Trigonal YPdSi2 from first principles

YPdSi2 was derived from YPdGe2 (R-3m) by replacing Ge by Si.

Our DFT code relaxed the cell in r2SCAN, with our DFT code's soft PAW datasets, plane waves to 500 eV, Gaussian smearing of 0.1 eV. A copy was also relaxed with PBEsol (our DFT code).

Computing times, on virtual CPUs of a shared AMD EPYC server
Method | k-points | One run
r2SCAN (our DFT code) | 11×11×11 | 34 s on 1 CPU
PBEsol (our DFT code) | 11×11×11 | 25 s on 1 CPU
rSCAN (GPAW) | 11×11×11 | not given
HSE06 (our DFT code) | 9×9×9 | 34 s on 4 CPUs
HSEsol (our DFT code) | 9×9×9 | 31 s on 4 CPUs
RPA@r2SCAN (VASP) | n/a | not given
One run is the wall time to compute the 4-atom cell from scratch, at fixed geometry with those k-points, plus any analysis of its bands, orbitals and charges, which differs between methods. The RPA's time for a cell covers about twenty starts of its program, on the primitive cell and several k-meshes, which count as one run.

The plasma energy is the unscreened one, from the bands' slopes on the Fermi surface, which was sampled on a fine grid of its own, and not on the k-mesh. It is not the plasmon's energy, which is shifted by transitions between bands. Among metals that have been measured, Drude fits to optical data mostly come within 10% of such values for simple and noble metals. They are up to about 40% lower for transition metals and their compounds, and lower still for strongly correlated ones. The mean over directions is a root mean square. The resistivity is only the part that phonons cause in a perfect, ordered crystal, by the Boltzmann equation with harmonic phonons and no thermal expansion. In tests, half of 74 compounds measured 1.1 to 2 times r2SCAN's value, or 1.2 to 2.1 times PBEsol's, in part from their defects. A quarter measured more, carbides often several times as much, and a few about a third less than was computed. The mean over directions is the inverse of the mean conductivity, and is near a polycrystal's value.

The crystal is trigonal (R-3m). Its primitive cell in JSON:
{"lattice_angstrom": [[-4.0678, 0.0, 0.0], [2.0339, -3.5228, 0.0], [2.0339, 1.1743, 5.0504]], "species": ["Si", "Si", "Y", "Pd"], "fractional": [[0.4294, 0.2147, 0.6441], [0.5706, 0.7853, 0.3559], [0.0, 0.0, 0.0], [0.0, 0.5, 0.5]]}

Property | r2SCAN | PBEsol
Formation energy (eV/atom) | −0.789 | −0.841
Volume per atom (Å³) | 18.09 | 17.63
Resistivity from phonons at 300 K (mean over directions), in μΩ cm | 24.2 | 21.3
Drude plasma energy (mean over directions), in eV | 4.81 | 4.83

It has no band gap in r2SCAN. It has none in HSE06 or HSEsol either.

At 0 K, r2SCAN finds no imaginary vibration in a supercell of 256 atoms. The RPA's numerical error is about 5 meV per atom in a crystal with a clear gap and 15 in one without, or at times three times that, so it doesn't resolve smaller differences. In RPA@r2SCAN (VASP), at the r2SCAN geometry, this crystal's formation energy from the elements is −0.740 eV/atom.